Relaxed structures: BaMg4In8

One point defect at a time was put into BaMg4In8: In-on-Mg antisite (site 1 of 2); In interstitial; N interstitial. The perfect cell has 26 atoms. Its lattice was held, and the atoms relaxed.

BaMg4In8 (C2/m), relaxed in PBEsol:
{"group": "C2/m", "cell": {"a": 11.886, "b": 10.3, "c": 6.18, "beta": 120.61}, "sites": [["Ba", "2a", 0, 0, 0], ["In", "4g", 0, 0.3504, 0], ["In", "4h", 0, 0.2194, 0.5], ["In", "4i", 0.1501, 0.5, 0.6523], ["In", "4i", 0.2199, 0, 0.7174], ["Mg", "4e", 0.25, 0.25, 0], ["Mg", "4f", 0.25, 0.25, 0.5]]}

A neutral In-on-Mg antisite (site 1 of 2) in BaMg4In8 (C2/m), 26-atom cell, relaxed in PBEsol:
26
Lattice="5.1501 -5.0959 -3.0579 -5.1501 -5.0959 -3.0579 -5.1501 5.1734 -9.3015" pbc="T T T"
In -2.904 -5.073 -12.3
In -5.177 -2.833 -12.295
In -3.635 0.116 -12.333
Mg -2.579 -2.498 -10.816
In -0.013 -2.194 -9.276
In -5.144 -1.482 -9.258
In -2.244 0.041 -9.279
In -5.112 1.556 -9.268
In -1.538 -5.05 -9.233
Mg -2.563 -7.622 -7.683
Mg -2.575 -2.509 -7.709
Mg -2.587 2.604 -7.734
In -0.006 -3.536 -6.159
In -3.612 0.032 -6.184
Ba 0 0.039 -6.18
In -0.038 -6.575 -6.149
In -2.906 -5.06 -6.138
In -5.137 -2.825 -6.141
Mg -2.575 2.587 -4.651
Mg -2.571 -2.52 -4.601
In -1.515 -5.135 -3.084
In 0.027 -2.186 -3.123
In -2.246 0.054 -3.118
In -2.575 -2.548 -1.529
Mg 2.575 -2.548 -1.529
Ba 0 0 0

A neutral In-on-Mg antisite (site 1 of 2) in BaMg4In8 (C2/m), 26-atom cell, relaxed in r2SCAN:
26
Lattice="5.1899 -5.1315 -3.0951 -5.1899 -5.1315 -3.0951 -5.1899 5.1959 -9.3923" pbc="T T T"
In -2.898 -5.12 -12.433
In -5.217 -2.837 -12.426
In -3.66 0.107 -12.445
Mg -2.598 -2.529 -10.933
In -0.012 -2.251 -9.371
In -5.18 -1.506 -9.362
In -2.276 0.03 -9.374
In -5.144 1.559 -9.352
In -1.56 -5.091 -9.334
Mg -2.583 -7.683 -7.771
Mg -2.595 -2.534 -7.791
Mg -2.607 2.616 -7.812
In -0.046 -6.626 -6.23
In -2.914 -5.097 -6.209
In -0.01 -3.561 -6.221
In -5.178 -2.816 -6.212
In -3.63 0.024 -6.249
Ba 0 0.032 -6.244
Mg -2.595 2.598 -4.696
Mg -2.592 -2.538 -4.65
In 0.027 -2.23 -3.157
In -1.53 -5.174 -3.138
In -2.291 0.053 -3.15
In -2.595 -2.566 -1.548
Mg 2.595 -2.566 -1.548
Ba 0 0 0

A neutral In interstitial in BaMg4In8 (C2/m), 26-atom cell, relaxed in PBEsol:
27
Lattice="5.1501 -5.0959 -3.0579 -5.1501 -5.0959 -3.0579 -5.1501 5.1734 -9.3015" pbc="T T T"
In -5.038 -2.922 -12.425
In -6.661 -0.056 -12.385
Mg -2.489 -2.654 -10.932
In -1.63 -5.292 -9.583
In 0.165 -2.131 -9.587
In -2 -0.066 -9.601
In -5.029 -1.668 -9.451
In -7.921 -0.061 -9.456
In -5.068 1.435 -9.38
Mg -2.239 -2.895 -7.87
Mg -7.527 -2.668 -7.942
Mg -2.446 2.44 -7.92
Mg -2.459 -7.619 -7.752
In 0.545 -4.499 -7.814
In -3.428 -0.352 -7.094
In -5.062 -3.03 -6.383
Ba 0.064 -0.165 -6.339
In -2.854 -5.146 -6.117
In -0.012 -6.804 -6.015
In -0.19 -3.62 -5.314
Mg -2.773 -2.343 -4.721
In 1.608 -5.191 -3.144
In -2.143 0.003 -3.027
In 0.046 -2.073 -2.94
Mg -2.522 -2.654 -1.632
Mg 2.611 -2.659 -1.613
Ba 0.077 -0.081 -0.099

A neutral In interstitial in BaMg4In8 (C2/m), 26-atom cell, relaxed in r2SCAN:
27
Lattice="5.1899 -5.1315 -3.0951 -5.1899 -5.1315 -3.0951 -5.1899 5.1959 -9.3923" pbc="T T T"
In -5.078 -2.92 -12.561
In -6.738 -0.075 -12.536
Mg -2.505 -2.686 -11.026
In 0.187 -2.091 -9.695
In -2.024 -0.067 -9.681
In -1.649 -5.33 -9.553
In -5.061 -1.693 -9.564
In -7.926 -0.045 -9.543
In -5.099 1.454 -9.437
Mg -7.529 -2.599 -8.004
Mg -2.467 2.448 -7.991
In 0.656 -4.435 -7.937
Mg -2.228 -2.919 -7.927
Mg -2.515 -7.743 -7.831
In -3.498 -0.409 -7.188
In -5.101 -3.053 -6.44
Ba 0.051 -0.185 -6.395
In -2.935 -5.227 -6.216
In -0.027 -6.819 -6.139
In -0.256 -3.706 -5.425
Mg -2.803 -2.39 -4.772
In 1.626 -5.232 -3.198
In -2.13 -0.023 -3.098
In 0.034 -2.207 -2.982
Mg -2.561 -2.663 -1.648
Mg 2.638 -2.684 -1.632
Ba 0.066 -0.072 -0.119

A neutral N interstitial in BaMg4In8 (C2/m), 26-atom cell, relaxed in PBEsol:
27
Lattice="5.1501 -5.0959 -3.0579 -5.1501 -5.0959 -3.0579 -5.1501 5.1734 -9.3015" pbc="T T T"
In -5.15 -3.026 -12.68
In -2.788 -5.194 -12.412
In -6.675 -0.036 -12.372
In -3.625 -0.036 -12.372
Mg -7.648 2.531 -10.766
Mg -2.652 2.531 -10.766
Mg -7.252 -2.73 -10.664
Mg -3.048 -2.73 -10.664
N -5.15 -2.942 -10.478
In 0 -2.215 -9.363
In -2.362 -0.098 -9.354
In -1.566 -5.076 -9.114
In -5.15 1.6 -9.141
In -5.15 -1.404 -8.875
Mg -2.458 -2.514 -7.576
Mg 2.458 -2.514 -7.576
In 0 -6.636 -6.181
In -2.888 -5.141 -6.084
In 0 -3.604 -6.062
In -5.15 -2.868 -6.142
Ba 0 -0.061 -6.07
In -3.585 0.02 -6.056
Mg -2.585 -2.608 -4.539
Mg 2.585 -2.608 -4.539
In 0 -2.333 -3.033
In -2.262 -0.045 -3.027
Ba 0 -0.061 -0.063

A neutral N interstitial in BaMg4In8 (C2/m), 26-atom cell, relaxed in r2SCAN:
27
Lattice="5.1899 -5.1315 -3.0951 -5.1899 -5.1315 -3.0951 -5.1899 5.1959 -9.3923" pbc="T T T"
In -5.19 -2.929 -12.811
In -2.782 -5.248 -12.546
In -6.744 -0.046 -12.504
In -3.635 -0.046 -12.504
Mg -7.71 2.516 -10.878
Mg -2.67 2.516 -10.878
Mg -7.288 -2.775 -10.782
Mg -3.092 -2.775 -10.782
N -5.19 -2.969 -10.607
In -2.408 -0.116 -9.451
In 0 -2.277 -9.447
In -1.592 -5.115 -9.206
In -5.19 1.595 -9.212
In -5.19 -1.444 -8.989
Mg -2.49 -2.541 -7.659
Mg 2.49 -2.541 -7.659
In 0 -6.685 -6.303
In -5.19 -2.854 -6.213
In -2.875 -5.186 -6.141
In 0 -3.621 -6.138
Ba 0 -0.065 -6.123
In -3.598 0.016 -6.111
Mg -2.594 -2.626 -4.593
Mg 2.594 -2.626 -4.593
In 0 -2.393 -3.05
In -2.315 -0.055 -3.046
Ba 0 -0.059 -0.038
